Relaxed structures: LaPd2Sn2

Films of LaPd2Sn2 were cut with (010), (100) or (110) faces. Each has the bulk's composition, and bare surfaces. Indices refer to the conventional cell of the ordered crystal (C2/m). The in-plane lattice was held at the bulk's, and all atoms relaxed.

LaPd2Sn2 (C2/m), relaxed in PBEsol (our DFT code):
{"group": "C2/m", "cell": {"a": 6.395, "b": 6.811, "c": 5.908, "beta": 119.03}, "sites": [["La", "2a", 0, 0, 0], ["Pd", "4h", 0, 0.2092, 0.5], ["Sn", "4i", 0.1036, 0.5, 0.2731]]}

LaPd2Sn2 (C2/m), relaxed in vdW-DF-C09 (SIESTA):
{"group": "C2/m", "cell": {"a": 6.458, "b": 6.82, "c": 5.949, "beta": 119.58}, "sites": [["La", "2a", 0, 0, 0], ["Pd", "4h", 0, 0.209, 0.5], ["Sn", "4i", 0.1019, 0.5, 0.2716]]}

The (010) surface of LaPd2Sn2 (C2/m), 10.2 Å film, relaxed in r2SCAN (our DFT code):
15
Lattice="6.3204 -0.0154 0 -2.6878 5.3683 0 0 0 22.6591" pbc="T T F"
Pd 3.16 -0.008 6.613
Sn 5.229 0.924 7.881
Sn -1.596 4.429 7.881
La 1.816 2.676 8.075
Pd 3.16 -0.008 9.363
Pd -1.344 2.684 9.881
La 0 0 11.33
Sn 2.922 1.764 11.33
Sn 0.711 3.589 11.33
Pd -1.344 2.684 12.778
Pd 3.16 -0.008 13.296
La 1.816 2.676 14.584
Sn 5.229 0.924 14.778
Sn -1.596 4.429 14.778
Pd 3.16 -0.008 16.046

The (010) surface of LaPd2Sn2 (C2/m), 10.2 Å film, relaxed in PBEsol (our DFT code):
15
Lattice="6.2556 -0.0003 0 -2.6476 5.281 0 0 0 22.6591" pbc="T T F"
Pd 3.128 0 6.62
Sn 5.178 0.955 7.867
Sn -1.57 4.325 7.867
La 1.804 2.64 8.092
Pd 3.128 0 9.346
Pd -1.324 2.64 9.902
La 0 0 11.33
Sn 2.888 1.725 11.33
Sn 0.72 3.556 11.33
Pd -1.324 2.64 12.757
Pd 3.128 0 13.313
La 1.804 2.64 14.568
Sn 5.178 0.955 14.792
Sn -1.57 4.325 14.792
Pd 3.128 0 16.039

The (010) surface of LaPd2Sn2 (C2/m), 10.2 Å film, relaxed in vdW-DF-C09 (SIESTA):
15
Lattice="6.259 0.0142 0 -2.6366 5.3315 0 0 0 22.6591" pbc="T T F"
Pd 3.129 0.007 6.591
Sn 5.202 0.994 7.843
Sn -1.579 4.352 7.843
La 1.811 2.673 8.127
Pd 3.129 0.007 9.317
Pd -1.318 2.666 9.911
La 0 0 11.33
Sn 2.881 1.733 11.33
Sn 0.742 3.612 11.33
Pd -1.318 2.666 12.748
Pd 3.129 0.007 13.343
La 1.811 2.673 14.532
Sn 5.202 0.994 14.816
Sn -1.579 4.352 14.816
Pd 3.129 0.007 16.068

The (100) surface of LaPd2Sn2 (C2/m), 8.4 Å film, relaxed in r2SCAN (our DFT code):
15
Lattice="6.0035 0 0 0 6.8233 0 0 0 19.7469" pbc="T T F"
Sn 2.727 0 6.263
La 1.4 3.412 7.144
Pd 4.306 1.934 7.205
Pd 4.306 4.89 7.205
Sn 0.166 0 7.581
Sn 4.498 3.412 9.342
La 3.163 0 9.873
Pd 0.162 1.393 9.873
Pd 0.162 5.431 9.873
Sn 1.828 3.412 10.405
Sn 0.157 0 12.166
Pd 2.021 1.934 12.542
Pd 2.021 4.89 12.542
La 4.927 3.412 12.603
Sn 3.6 0 13.483

The (100) surface of LaPd2Sn2 (C2/m), 8.4 Å film, relaxed in PBEsol (our DFT code):
15
Lattice="5.9075 0 0 0 6.8116 0 0 0 19.7469" pbc="T T F"
Sn 2.745 0 6.292
Pd 4.234 1.975 7.227
La 1.34 3.406 7.16
Pd 4.234 4.837 7.227
Sn 0.141 0 7.565
Sn 4.444 3.406 9.382
La 3.113 0 9.873
Pd 0.159 1.367 9.873
Pd 0.159 5.445 9.873
Sn 1.782 3.406 10.364
Sn 0.177 0 12.182
Pd 1.991 1.975 12.52
Pd 1.991 4.837 12.52
La 4.886 3.406 12.587
Sn 3.48 0 13.455

The (100) surface of LaPd2Sn2 (C2/m), 8.4 Å film, relaxed in vdW-DF-C09 (SIESTA):
15
Lattice="5.9477 0 0 0 6.8206 0 0 0 19.7469" pbc="T T F"
Sn 2.612 0 6.196
La 1.207 3.41 7.146
Pd 4.088 1.965 7.284
Pd 4.088 4.856 7.284
Sn 0.029 0 7.525
Sn 4.475 3.41 9.435
La 3.134 0 9.873
Pd 0.16 1.349 9.873
Pd 0.16 5.472 9.873
Sn 1.793 3.41 10.312
Sn 0.292 0 12.222
Pd 2.18 1.965 12.463
Pd 2.18 4.856 12.463
La 5.061 3.41 12.601
Sn 3.655 0 13.55

The (110) surface of LaPd2Sn2 (C2/m), 13.0 Å film, relaxed in r2SCAN (our DFT code):
15
Lattice="6.0035 0.001 0 -1.5809 4.4275 0 0 0 25.067" pbc="T T F"
Sn 5.079 2.335 6.512
Pd 3.406 4.205 7.322
La 1.593 0.883 8.204
Pd 4.529 2.03 9.089
Sn 2.864 3.933 9.897
Sn 0.264 3.127 10.81
Pd 0.147 0.598 11.625
La 3.164 1.724 12.534
Pd 0.177 2.849 13.442
Sn 0.06 0.321 14.257
Sn 1.882 3.943 15.17
Pd 1.798 1.419 15.978
La 4.734 2.566 16.863
Pd 1.34 3.671 17.745
Sn 1.248 1.113 18.555

The (110) surface of LaPd2Sn2 (C2/m), 13.0 Å film, relaxed in PBEsol (our DFT code):
15
Lattice="5.9075 0.0031 0 -1.5541 4.4057 0 0 0 25.067" pbc="T T F"
Sn 5.014 2.304 6.532
Pd 3.357 4.163 7.35
La 1.571 0.861 8.264
Pd 4.463 1.986 9.099
Sn 2.831 3.888 9.918
Sn 0.247 3.115 10.816
Pd 0.139 0.607 11.636
La 3.114 1.717 12.534
Pd 0.181 2.824 13.431
Sn 0.072 0.316 14.251
Sn 1.843 3.952 15.149
Pd 1.764 1.448 15.968
La 4.656 2.573 16.803
Pd 1.316 3.677 17.717
Sn 1.213 1.131 18.535

The (110) surface of LaPd2Sn2 (C2/m), 13.0 Å film, relaxed in vdW-DF-C09 (SIESTA):
15
Lattice="5.9477 -0.0175 0 -1.5799 4.4225 0 0 0 25.067" pbc="T T F"
Sn 5.023 2.356 6.483
Pd 3.284 4.196 7.332
La 1.525 0.893 8.269
Pd 4.416 2.023 9.062
Sn 2.802 3.938 9.934
Sn 0.231 3.098 10.779
Pd 0.171 0.587 11.653
La 3.129 1.711 12.534
Pd 0.139 2.852 13.414
Sn 0.079 0.341 14.288
Sn 1.876 3.906 15.133
Pd 1.842 1.399 16.005
La 4.733 2.528 16.798
Pd 1.394 3.648 17.735
Sn 1.235 1.065 18.584
